Relaxed structures: ZnSiS3

In ZnSiS3, every Zn atom was replaced by Mg or Cd. Each began in the structure of ZnSiS3, and the atoms and the lattice relaxed within its symmetry.

ZnSiS3 (R-3), relaxed in HSE06+D3 (VASP):
{"group": "R-3", "cell": {"a": 5.931, "c": 17.518}, "sites": [["S", "18f", 0.0048, 0.6236, 0.9234], ["Si", "6c", 0, 0, 0.3349], ["Zn", "6c", 0, 0, 0.0928]]}

ZnSiS3 (R-3), relaxed in rVV10 (our DFT code):
{"group": "R-3", "cell": {"a": 6.037, "c": 17.741}, "sites": [["S", "18f", 0.0044, 0.6248, 0.9221], ["Si", "6c", 0, 0, 0.3347], ["Zn", "6c", 0, 0, 0.0898]]}

ZnSiS3 (R-3), relaxed in r2SCAN+D3(BJ) (our DFT code):
{"group": "R-3", "cell": {"a": 5.946, "c": 17.346}, "sites": [["S", "18f", 0.0051, 0.6263, 0.9221], ["Si", "6c", 0, 0, 0.335], ["Zn", "6c", 0, 0, 0.0925]]}

ZnSiS3 (R-3), relaxed in optPBE-vdW (VASP):
{"group": "R-3", "cell": {"a": 6.034, "c": 18.036}, "sites": [["S", "18f", 0.0034, 0.3798, 0.9234], ["Si", "6c", 0, 0, 0.3343], ["Zn", "6c", 0, 0, 0.0864]]}

ZnSiS3 (R-3), relaxed in PBEsol+D3(BJ) (VASP):
{"group": "R-3", "cell": {"a": 5.888, "c": 16.319}, "sites": [["S", "18f", 0.0134, 0.3805, 0.9188], ["Si", "6c", 0, 0, 0.3388], ["Zn", "6c", 0, 0, 0.1202]]}

ZnSiS3 (R-3), relaxed in r2SCAN+D3(BJ)-ATM (our DFT code):
{"group": "R-3", "cell": {"a": 5.952, "c": 17.504}, "sites": [["S", "18f", 0.0046, 0.626, 0.9227], ["Si", "6c", 0, 0, 0.3348], ["Zn", "6c", 0, 0, 0.0907]]}

ZnSiS3 (R-3), relaxed in vdW-DF-C09 (SIESTA):
{"group": "R-3", "cell": {"a": 6.006, "c": 16.575}, "sites": [["S", "18f", 0.0132, 0.6311, 0.9183], ["Si", "6c", 0, 0, 0.3385], ["Zn", "6c", 0, 0, 0.1181]]}

MgSiS3 (R-3), relaxed in HSE06+D3 (VASP):
{"group": "R-3", "cell": {"a": 5.963, "c": 16.9}, "sites": [["Mg", "6c", 0, 0, 0.1431], ["S", "18f", 0.0141, 0.378, 0.9236], ["Si", "6c", 0, 0, 0.3397]]}

MgSiS3 (R-3), relaxed in rVV10 (our DFT code):
{"group": "R-3", "cell": {"a": 6.082, "c": 17.144}, "sites": [["Mg", "6c", 0, 0, 0.1409], ["S", "18f", 0.0147, 0.3783, 0.9227], ["Si", "6c", 0, 0, 0.34]]}

MgSiS3 (R-3), relaxed in r2SCAN+D3(BJ) (our DFT code):
{"group": "R-3", "cell": {"a": 5.987, "c": 16.934}, "sites": [["Mg", "6c", 0, 0, 0.1434], ["S", "18f", 0.0136, 0.3766, 0.9233], ["Si", "6c", 0, 0, 0.3396]]}

MgSiS3 (R-3), relaxed in PBEsol+D3(BJ) (VASP):
{"group": "R-3", "cell": {"a": 5.939, "c": 16.743}, "sites": [["Mg", "6c", 0, 0, 0.1435], ["S", "18f", 0.0139, 0.3771, 0.9227], ["Si", "6c", 0, 0, 0.3399]]}

MgSiS3 (R-3), relaxed in r2SCAN+D3(BJ)-ATM (our DFT code):
{"group": "R-3", "cell": {"a": 5.994, "c": 16.963}, "sites": [["Mg", "6c", 0, 0, 0.1433], ["S", "18f", 0.0137, 0.6369, 0.9233], ["Si", "6c", 0, 0, 0.3395]]}

CdSiS3 (R-3), relaxed in rVV10 (our DFT code) (doubtful: two programs disagree under rVV10):
{"group": "R-3", "cell": {"a": 6.195, "c": 17.776}, "sites": [["Cd", "6c", 0, 0, 0.1238], ["S", "18f", 0.009, 0.3927, 0.9241], ["Si", "6c", 0, 0, 0.3365]]}

CdSiS3 (R-3), relaxed in r2SCAN+D3(BJ) (our DFT code) (doubtful: two programs disagree under rVV10):
{"group": "R-3", "cell": {"a": 6.09, "c": 17.477}, "sites": [["Cd", "6c", 0, 0, 0.1293], ["S", "18f", 0.0094, 0.3898, 0.9247], ["Si", "6c", 0, 0, 0.3368]]}

CdSiS3 (R-3), relaxed in optPBE-vdW (VASP):
{"group": "R-3", "cell": {"a": 6.191, "c": 17.807}, "sites": [["Cd", "6c", 0, 0, 0.1236], ["S", "18f", 0.0088, 0.6158, 0.9244], ["Si", "6c", 0, 0, 0.3362]]}

CdSiS3 (R-3), relaxed in PBEsol+D3(BJ) (VASP):
{"group": "R-3", "cell": {"a": 6.039, "c": 17.171}, "sites": [["Cd", "6c", 0, 0, 0.1277], ["S", "18f", 0.0098, 0.3917, 0.9233], ["Si", "6c", 0, 0, 0.3372]]}

CdSiS3 (R-3), relaxed in r2SCAN+D3(BJ)-ATM (our DFT code):
{"group": "R-3", "cell": {"a": 6.097, "c": 17.515}, "sites": [["Cd", "6c", 0, 0, 0.1292], ["S", "18f", 0.0094, 0.3898, 0.9248], ["Si", "6c", 0, 0, 0.3368]]}

CdSiS3 (R-3), relaxed in vdW-DF-C09 (SIESTA):
{"group": "R-3", "cell": {"a": 6.149, "c": 17.342}, "sites": [["Cd", "6c", 0, 0, 0.1225], ["S", "18f", 0.0097, 0.3938, 0.9219], ["Si", "6c", 0, 0, 0.3367]]}

CdSiS3 (R-3), held on the lattice of ZnSiS3, relaxed in HSE06+D3 (VASP):
{"group": "R-3", "cell": {"a": 5.931, "c": 17.534}, "sites": [["Cd", "6c", 0, 0, 0.1317], ["S", "18f", 0.0084, 0.3898, 0.9254], ["Si", "6c", 0, 0, 0.3368]]}

CdSiS3 (R-3), held on the lattice of ZnSiS3, relaxed in rVV10 (our DFT code):
{"group": "R-3", "cell": {"a": 6.037, "c": 17.742}, "sites": [["Cd", "6c", 0, 0, 0.1288], ["S", "18f", 0.0078, 0.391, 0.9243], ["Si", "6c", 0, 0, 0.3365]]}

CdSiS3 (R-3), held on the lattice of ZnSiS3, relaxed in r2SCAN+D3(BJ) (our DFT code):
{"group": "R-3", "cell": {"a": 5.946, "c": 17.345}, "sites": [["Cd", "6c", 0, 0, 0.1329], ["S", "18f", 0.008, 0.62, 0.9245], ["Si", "6c", 0, 0, 0.3368]]}

CdSiS3 (R-3), held on the lattice of ZnSiS3, relaxed in PBEsol+D3(BJ) (VASP):
{"group": "R-3", "cell": {"a": 5.888, "c": 16.321}, "sites": [["Cd", "6c", 0, 0, 0.1226], ["S", "18f", 0.0079, 0.3948, 0.9201], ["Si", "6c", 0, 0, 0.3368]]}

CdSiS3 (R-3), held on the lattice of ZnSiS3, relaxed in r2SCAN+D3(BJ)-ATM (our DFT code):
{"group": "R-3", "cell": {"a": 5.952, "c": 17.504}, "sites": [["Cd", "6c", 0, 0, 0.1335], ["S", "18f", 0.0081, 0.6205, 0.9249], ["Si", "6c", 0, 0, 0.3368]]}
